Relaxed structures: Pb3Hg2Te5

Biaxial strain was applied to Pb3Hg2Te5 in the (100) plane. Positive strain is tensile. Indices refer to the conventional cell of the ordered crystal (C2/m). On the cubic axes of the simpler crystal in which Hg and Pb aren't told apart, (100) is of the type {211}. The atoms and the rest of the lattice relaxed, so that the only stress is the imposed one.

Pb3Hg2Te5 (C2/m), -2.4% biaxial strain in the (100) plane, relaxed in PBEsol (Quantum ESPRESSO):
{"group": "C2/m", "cell": {"a": 14.932, "b": 4.349, "c": 10.554, "beta": 118.49}, "sites": [["Hg", "4i", 0.1912, 0.5, 0.2933], ["Pb", "2d", 0, 0.5, 0.5], ["Pb", "4i", 0.0992, 0, 0.8906], ["Te", "2b", 0, 0.5, 0], ["Te", "4i", 0.1095, 0, 0.4041], ["Te", "4i", 0.2089, 0.5, 0.7943]]}

Pb3Hg2Te5 (C2/m), -1.2% biaxial strain in the (100) plane, relaxed in PBEsol (Quantum ESPRESSO):
{"group": "C2/m", "cell": {"a": 14.754, "b": 4.402, "c": 10.683, "beta": 118.81}, "sites": [["Hg", "4i", 0.1914, 0.5, 0.2939], ["Pb", "2d", 0, 0.5, 0.5], ["Pb", "4i", 0.0989, 0, 0.8903], ["Te", "2b", 0, 0.5, 0], ["Te", "4i", 0.1102, 0, 0.4054], ["Te", "4i", 0.2088, 0.5, 0.7955]]}

Pb3Hg2Te5 (C2/m), +1.2% biaxial strain in the (100) plane, relaxed in PBEsol (Quantum ESPRESSO):
{"group": "C2/m", "cell": {"a": 14.399, "b": 4.509, "c": 10.943, "beta": 119.45}, "sites": [["Hg", "4i", 0.1921, 0.5, 0.2953], ["Pb", "2d", 0, 0.5, 0.5], ["Pb", "4i", 0.0987, 0, 0.8902], ["Te", "2b", 0, 0.5, 0], ["Te", "4i", 0.1112, 0, 0.4079], ["Te", "4i", 0.2083, 0.5, 0.7976]]}

Pb3Hg2Te5 (C2/m), +2.4% biaxial strain in the (100) plane, relaxed in PBEsol (Quantum ESPRESSO):
{"group": "C2/m", "cell": {"a": 14.225, "b": 4.563, "c": 11.073, "beta": 119.78}, "sites": [["Hg", "4i", 0.1923, 0.5, 0.2958], ["Pb", "2d", 0, 0.5, 0.5], ["Pb", "4i", 0.0985, 0, 0.89], ["Te", "2b", 0, 0.5, 0], ["Te", "4i", 0.1115, 0, 0.4091], ["Te", "4i", 0.2081, 0.5, 0.7987]]}

Pb3Hg2Te5 (C2/m), +2.4% biaxial strain in the (100) plane, other dimensions held, relaxed in PBEsol (Quantum ESPRESSO):
{"group": "C2/m", "cell": {"a": 14.658, "b": 4.563, "c": 11.072, "beta": 119.72}, "sites": [["Hg", "4i", 0.192, 0.5, 0.2961], ["Pb", "2d", 0, 0.5, 0.5], ["Pb", "4i", 0.0992, 0, 0.8912], ["Te", "2b", 0, 0.5, 0], ["Te", "4i", 0.1111, 0, 0.4082], ["Te", "4i", 0.2078, 0.5, 0.798]]}
